Relaxed structures: Ga7Te10

In Ga7Te10, one Te atom in 20 (site 3 of 5) was replaced by P or Bi. All runs used one cell of 34 atoms, in which the atoms and the lattice relaxed.

Ga7Te10 (R32), relaxed in r2SCAN (VASP):
{"group": "R32", "cell": {"a": 14.586, "c": 18.032}, "sites": [["Ga", "6c", 0, 0, 0.0691], ["Ga", "18f", 0.0066, 0.4155, 0.7491], ["Ga", "18f", 0.0761, 0.1922, 0.2699], ["Te", "6c", 0, 0, 0.3312], ["Te", "9d", 0, 0.5826, 0], ["Te", "9e", 0, 0.1766, 0.5], ["Te", "18f", 0.0316, 0.4671, 0.3934], ["Te", "18f", 0.057, 0.8671, 0.1286]]}

P substituting for Te (site 3 of 5) in Ga7Te10 (R32), 1 in 20, relaxed in r2SCAN (VASP):
34
Lattice="7.4553 4.0849 6.0421 -7.4234 4.2671 5.8743 0.1749 -8.4955 6.0604" pbc="T T T"
Ga 0.037 -0.102 1.243
Ga -0.421 2.423 4.784
Te -3.076 2.504 4.836
Te -0.582 -3.868 4.879
Ga -1.826 -1.517 4.851
Ga 2.228 -0.831 4.977
Te 3.82 1.343 5.059
Te -0.091 0.106 6.042
Te 3.221 -2.403 7.062
Ga -1.234 -4.449 7.407
Ga -3.203 3.279 7.405
Ga 4.643 0.842 7.552
Te 0.625 -6.14 8.306
Te -5.583 2.588 8.299
Te 5.137 3.308 8.367
P 3.14 -0.512 8.743
Te -1.256 -2.35 8.886
Te -1.519 2.173 9.011
Te 0.556 5.927 9.508
Te -5.405 -2.6 9.58
Te 5.385 -3.735 9.816
Ga 4.66 -1.257 10.415
Ga -1.333 4.293 10.438
Ga -3.016 -3.362 10.459
Te 3.143 2.727 11.602
Te 1.28 -4.298 11.937
Te 0.156 -0.113 11.925
Te -0.449 3.862 12.93
Te -2.858 -2.574 13.027
Te 3.849 -1.531 12.977
Ga -0.205 -2.511 13.063
Ga 2.46 0.722 13.074
Ga -1.537 1.457 13.24
Ga 0.297 -0.205 16.757

P substituting for Te (site 3 of 5) in Ga7Te10 (R32), 1 in 20, relaxed in PBEsol (VASP):
34
Lattice="7.1633 4.1088 5.8707 -7.2013 4.1635 5.8793 0.028 -8.3261 5.9131" pbc="T T T"
Ga 0.086 -0.069 1.252
Te -0.585 -3.841 4.726
Ga -1.833 -1.51 4.731
Ga -0.4 2.41 4.746
Te -3.042 2.454 4.692
Ga 2.099 -0.689 4.836
Te 3.647 1.437 4.796
Te -0.161 0.089 6.036
Te 2.839 -2.243 6.9
Ga -1.264 -4.335 7.277
Ga -3.076 3.151 7.307
Ga 4.347 0.981 7.366
Te 4.85 3.469 8.125
Te 0.622 -5.993 8.198
Te -5.417 2.387 8.315
P 2.75 -0.271 8.554
Te -1.282 -2.211 8.735
Te -1.343 2.114 8.903
Te -5.404 -2.439 9.402
Te 0.633 5.886 9.422
Te 4.942 -3.599 9.596
Ga 4.251 -1.076 10.229
Ga -3.044 -3.23 10.305
Ga -1.262 4.24 10.336
Te 2.77 2.457 10.97
Te -0.131 -0.097 11.65
Te 1.184 -4.165 11.736
Te 3.558 -1.488 12.828
Ga 2.154 0.742 12.805
Te -2.996 -2.524 12.907
Ga -0.358 -2.445 12.884
Te -0.523 3.862 12.888
Ga -1.706 1.5 13.056
Ga 0.127 -0.086 16.456

Bi substituting for Te (site 3 of 5) in Ga7Te10 (R32), 1 in 20, relaxed in r2SCAN (VASP):
{"group": "C2", "cell": {"a": 14.643, "b": 14.714, "c": 10.45, "beta": 90.26}, "sites": [["Bi", "2b", 0, 0.6733, 0.5], ["Ga", "4c", 0.0428, 0.805, 0.3268], ["Ga", "4c", 0.0468, 0.2876, 0.8436], ["Ga", "4c", 0.0695, 0.0088, 0.9324], ["Ga", "4c", 0.1336, 0.4742, 0.0757], ["Ga", "4c", 0.1995, 0.8749, 0.613], ["Ga", "4c", 0.2423, 0.9114, 0.2404], ["Ga", "4c", 0.2434, 0.1506, 0.6691], ["Te", "2a", 0, 0.5765, 0], ["Te", "4c", 0.0682, 0.1264, 0.7343], ["Te", "4c", 0.093, 0.4051, 0.6734], ["Te", "4c", 0.098, 0.8474, 0.8223], ["Te", "4c", 0.1191, 0.9594, 0.4166], ["Te", "4c", 0.1265, 0.294, 0.0742], ["Te", "4c", 0.1657, 0.4913, 0.3261], ["Te", "4c", 0.1715, 0.7529, 0.1589], ["Te", "4c", 0.2171, 0.6972, 0.5688], ["Te", "4c", 0.2264, 0.0389, 0.0594]]}

Bi substituting for Te (site 3 of 5) in Ga7Te10 (R32), 1 in 20, relaxed in PBEsol (VASP):
{"group": "C2", "cell": {"a": 14.451, "b": 14.295, "c": 10.241, "beta": 90.81}, "sites": [["Bi", "2b", 0, 0.6622, 0.5], ["Ga", "4c", 0.0426, 0.2898, 0.8384], ["Ga", "4c", 0.0435, 0.799, 0.3254], ["Ga", "4c", 0.0694, 0.0104, 0.9313], ["Ga", "4c", 0.1339, 0.4779, 0.0722], ["Ga", "4c", 0.1979, 0.8724, 0.6177], ["Ga", "4c", 0.241, 0.1495, 0.666], ["Ga", "4c", 0.2429, 0.915, 0.2457], ["Te", "2a", 0, 0.5867, 0], ["Te", "4c", 0.0635, 0.1246, 0.7236], ["Te", "4c", 0.0888, 0.4126, 0.6671], ["Te", "4c", 0.0992, 0.8417, 0.8309], ["Te", "4c", 0.1138, 0.9603, 0.4212], ["Te", "4c", 0.1308, 0.2931, 0.0687], ["Te", "4c", 0.1623, 0.4889, 0.3293], ["Te", "4c", 0.176, 0.7521, 0.1535], ["Te", "4c", 0.2159, 0.6906, 0.5762], ["Te", "4c", 0.2262, 0.0475, 0.0619]]}
